Relaxed structures: Ge5C7

Hydrostatic pressure was applied to Ge5C7. The atoms and the lattice relaxed at each pressure.

Ge5C7 (P3m1), at 1 GPa, relaxed in rVV10:
{"group": "P3m1", "cell": {"a": 2.972, "c": 18.533}, "sites": [["C", "1a", 0, 0, 0.2371], ["C", "1a", 0, 0, 0.8926], ["C", "1a", 0, 0, 0.9744], ["C", "1c", "2/3", "1/3", 0.0061], ["C", "1c", "2/3", "1/3", 0.0875], ["C", "1c", "2/3", "1/3", 0.7802], ["C", "1c", "2/3", "1/3", 0.8607], ["Ge", "1a", 0, 0, 0.1329], ["Ge", "1a", 0, 0, 0.5922], ["Ge", "1a", 0, 0, 0.7304], ["Ge", "1c", "2/3", "1/3", 0.2835], ["Ge", "1c", "2/3", "1/3", 0.4223]]}

Ge5C7 (P3m1), at 2 GPa, relaxed in rVV10:
{"group": "P3m1", "cell": {"a": 2.965, "c": 18.458}, "sites": [["C", "1a", 0, 0, 0.2378], ["C", "1a", 0, 0, 0.8923], ["C", "1a", 0, 0, 0.9744], ["C", "1c", "2/3", "1/3", 0.006], ["C", "1c", "2/3", "1/3", 0.0877], ["C", "1c", "2/3", "1/3", 0.7796], ["C", "1c", "2/3", "1/3", 0.8604], ["Ge", "1a", 0, 0, 0.1334], ["Ge", "1a", 0, 0, 0.5912], ["Ge", "1a", 0, 0, 0.7295], ["Ge", "1c", "2/3", "1/3", 0.2844], ["Ge", "1c", "2/3", "1/3", 0.4234]]}

Ge5C7 (P3m1), at 4 GPa, relaxed in rVV10:
{"group": "P3m1", "cell": {"a": 2.951, "c": 18.329}, "sites": [["C", "1a", 0, 0, 0.2389], ["C", "1a", 0, 0, 0.8916], ["C", "1a", 0, 0, 0.9743], ["C", "1c", "2/3", "1/3", 0.0059], ["C", "1c", "2/3", "1/3", 0.0881], ["C", "1c", "2/3", "1/3", 0.7785], ["C", "1c", "2/3", "1/3", 0.8598], ["Ge", "1a", 0, 0, 0.1341], ["Ge", "1a", 0, 0, 0.5895], ["Ge", "1a", 0, 0, 0.7281], ["Ge", "1c", "2/3", "1/3", 0.286], ["Ge", "1c", "2/3", "1/3", 0.4252]]}
